Relaxed structures: Ti3NiS6

In Ti3NiS6, every Ni atom was replaced by Fe or Co. Each began in the structure of Ti3NiS6, and the atoms and the lattice relaxed within its symmetry.

Ti3FeS6 (R-3), relaxed in r2SCAN (VASP):
{"group": "R-3", "cell": {"a": 5.845, "c": 16.655}, "sites": [["Fe", "3a", 0, 0, 0], ["S", "18f", 0.0037, 0.6768, 0.0792], ["Ti", "3b", 0, 0, 0.5], ["Ti", "6c", 0, 0, 0.1708]]}
